Relaxed structures: PtIn2

In PtIn2, every In atom was replaced by Al, Ga, Cd or Sn. Each began in the structure of PtIn2, and the atoms and the lattice relaxed within its symmetry.

PtCd2 (Fm-3m), relaxed in PBEsol (GPAW):
{"group": "Fm-3m", "cell": {"a": 6.318}, "sites": [["Cd", "8c", 0.25, 0.25, 0.25], ["Pt", "4a", 0, 0, 0]]}

PtAl2 (Fm-3m), held on the lattice of PtIn2, relaxed in PBEsol (GPAW):
{"group": "Fm-3m", "cell": {"a": 6.36}, "sites": [["Al", "8c", 0.25, 0.25, 0.25], ["Pt", "4a", 0, 0, 0]]}
